Relaxed structures: ZrRhPdAl

In ZrRhPdAl, every Rh atom was replaced by Cu, Ag or Au. Each began in the structure of ZrRhPdAl, and the atoms and the lattice relaxed within its symmetry.

ZrRhPdAl (I-4m2), relaxed in LDA (VASP):
{"group": "I-4m2", "cell": {"a": 4.102, "c": 7.31}, "sites": [["Al", "2b", 0, 0, 0.5], ["Pd", "2c", 0, 0.5, 0.25], ["Rh", "2d", 0, 0.5, 0.75], ["Zr", "2a", 0, 0, 0]]}

ZrRhPdAl (I-4m2), relaxed in r2SCAN+SOC (our DFT code):
{"group": "I-4m2", "cell": {"a": 4.175, "c": 7.332}, "sites": [["Al", "2b", 0, 0, 0.5], ["Pd", "2c", 0, 0.5, 0.25], ["Rh", "2d", 0, 0.5, 0.75], ["Zr", "2a", 0, 0, 0]]}

ZrCuPdAl (F-43m), relaxed in PBEsol (our DFT code):
{"group": "F-43m", "cell": {"a": 6.288}, "sites": [["Al", "4b", 0, 0, 0.5], ["Cu", "4c", 0.25, 0.25, 0.25], ["Pd", "4d", 0.25, 0.25, 0.75], ["Zr", "4a", 0, 0, 0]]}

ZrCuPdAl (F-43m), relaxed in LDA (VASP):
{"group": "F-43m", "cell": {"a": 6.242}, "sites": [["Al", "4b", 0, 0, 0.5], ["Cu", "4c", 0.25, 0.25, 0.25], ["Pd", "4d", 0.25, 0.25, 0.75], ["Zr", "4a", 0, 0, 0]]}

ZrCuPdAl (F-43m), relaxed in r2SCAN+SOC (our DFT code):
{"group": "F-43m", "cell": {"a": 6.324}, "sites": [["Al", "4b", 0, 0, 0.5], ["Cu", "4d", 0.25, 0.25, 0.75], ["Pd", "4c", 0.25, 0.25, 0.25], ["Zr", "4a", 0, 0, 0]]}

ZrAgPdAl (F-43m), relaxed in PBEsol (our DFT code):
{"group": "F-43m", "cell": {"a": 6.463}, "sites": [["Ag", "4d", 0.25, 0.25, 0.75], ["Al", "4b", 0, 0, 0.5], ["Pd", "4c", 0.25, 0.25, 0.25], ["Zr", "4a", 0, 0, 0]]}

ZrAgPdAl (F-43m), relaxed in LDA (VASP):
{"group": "F-43m", "cell": {"a": 6.414}, "sites": [["Ag", "4c", 0.25, 0.25, 0.25], ["Al", "4b", 0, 0, 0.5], ["Pd", "4d", 0.25, 0.25, 0.75], ["Zr", "4a", 0, 0, 0]]}

ZrAgPdAl (F-43m), relaxed in r2SCAN+SOC (our DFT code):
{"group": "F-43m", "cell": {"a": 6.504}, "sites": [["Ag", "4d", 0.25, 0.25, 0.75], ["Al", "4b", 0, 0, 0.5], ["Pd", "4c", 0.25, 0.25, 0.25], ["Zr", "4a", 0, 0, 0]]}

ZrAuPdAl (F-43m), unstable to distortion according to a learned potential, relaxed in PBEsol (our DFT code):
{"group": "F-43m", "cell": {"a": 6.477}, "sites": [["Al", "4b", 0, 0, 0.5], ["Au", "4d", 0.25, 0.25, 0.75], ["Pd", "4c", 0.25, 0.25, 0.25], ["Zr", "4a", 0, 0, 0]]}

ZrAuPdAl (started in F-43m), unstable to distortion according to a learned potential, relaxed in LDA (VASP):
{"group": "I-4m2", "cell": {"a": 4.547, "c": 6.448}, "sites": [["Al", "2b", 0, 0, 0.5], ["Au", "2d", 0, 0.5, 0.75], ["Pd", "2c", 0, 0.5, 0.25], ["Zr", "2a", 0, 0, 0]]}

ZrAuPdAl (F-43m), unstable to distortion according to a learned potential, relaxed in r2SCAN+SOC (our DFT code):
{"group": "F-43m", "cell": {"a": 6.51}, "sites": [["Al", "4b", 0, 0, 0.5], ["Au", "4c", 0.25, 0.25, 0.25], ["Pd", "4d", 0.25, 0.25, 0.75], ["Zr", "4a", 0, 0, 0]]}

ZrAgPdAl (I-4m2), held on the lattice of ZrRhPdAl, relaxed in r2SCAN (our DFT code):
{"group": "I-4m2", "cell": {"a": 4.174, "c": 7.335}, "sites": [["Ag", "2d", 0, 0.5, 0.75], ["Al", "2b", 0, 0, 0.5], ["Pd", "2c", 0, 0.5, 0.25], ["Zr", "2a", 0, 0, 0]]}

ZrAgPdAl (I-4m2), held on the lattice of ZrRhPdAl, relaxed in PBEsol (our DFT code):
{"group": "I-4m2", "cell": {"a": 4.134, "c": 7.341}, "sites": [["Ag", "2d", 0, 0.5, 0.75], ["Al", "2b", 0, 0, 0.5], ["Pd", "2c", 0, 0.5, 0.25], ["Zr", "2a", 0, 0, 0]]}

ZrAgPdAl (I-4m2), held on the lattice of ZrRhPdAl, relaxed in LDA (VASP):
{"group": "I-4m2", "cell": {"a": 4.103, "c": 7.309}, "sites": [["Ag", "2d", 0, 0.5, 0.75], ["Al", "2b", 0, 0, 0.5], ["Pd", "2c", 0, 0.5, 0.25], ["Zr", "2a", 0, 0, 0]]}

ZrAgPdAl (I-4m2), held on the lattice of ZrRhPdAl, relaxed in r2SCAN+SOC (our DFT code):
{"group": "I-4m2", "cell": {"a": 4.175, "c": 7.332}, "sites": [["Ag", "2d", 0, 0.5, 0.75], ["Al", "2b", 0, 0, 0.5], ["Pd", "2c", 0, 0.5, 0.25], ["Zr", "2a", 0, 0, 0]]}
